Monoclinic Ba3Sr3P3I2Cl from first principles

This crystal was built from BaSrPCl (R3m) by replacing 66.7% of the Cl by I in an ordered pattern.

Our DFT code relaxed the cell in r2SCAN, with our DFT code's soft PAW datasets, plane waves to 500 eV, Gaussian smearing of 0.02 eV. That geometry also served for the hybrid HSE06 (VASP). A copy was also relaxed with PBEsol (our DFT code).

Computing times, on virtual CPUs of a shared AMD EPYC server
Method | k-points | One run
r2SCAN (our DFT code) | 4×4×4 | 2.8 min on 2 CPUs
PBEsol (our DFT code) | 4×4×4 | 3 min on 1 CPU
HSE06 (VASP) | 2×2×2 | not given
One run is the wall time to compute the 12-atom cell from scratch, at fixed geometry with those k-points, plus any analysis of its bands, orbitals and charges, which differs between methods.

Spin-orbit coupling is left out of the properties listed below, though the crystal holds I. The formation energy's elemental references include the I2 molecule and orthorhombic P.

Property | Method and value
Band gap (eV) | r2SCAN gives 1.73, HSE06 gives 2.17, PBEsol gives 1.29
Formation energy (eV/atom) | r2SCAN gives −1.804, PBEsol gives −1.579
Volume per atom (Å³) | r2SCAN gives 36.27, PBEsol gives 34.61
Mean static permittivity | r2SCAN gives 14.1, PBEsol gives 15.8

In r2SCAN the gap is nearly direct in this ordered cell; the valence edge is mainly P p; the conduction edge is mainly Ba d and Sr d.

At 0 K, r2SCAN finds no imaginary vibration at the zone centre. Its r2SCAN energy of mixing from BaSrPCl and BaSrPI in the R3m structure is +15 meV/atom.

The crystal is monoclinic (Cm). Its primitive cell in extended XYZ format, in Å:
12
Lattice="2.3016 -1.3288 -7.874 -6.9186 3.9944 -0.0056 6.9176 3.9927 0.0028" pbc="T T T"
P -4.616 2.665 -1.824
P 4.603 2.648 -1.819
P 0.008 2.677 -1.822
I 2.302 3.993 -5.546
I -2.308 3.997 -5.549
Cl -0.008 0.004 -5.521
Sr 2.247 1.297 -3.324
Sr -2.241 1.294 -3.347
Sr -0.001 5.393 -3.327
Ba -0.051 0.029 -0.112
Ba 2.349 4.021 -0.136
Ba -2.309 3.943 -0.139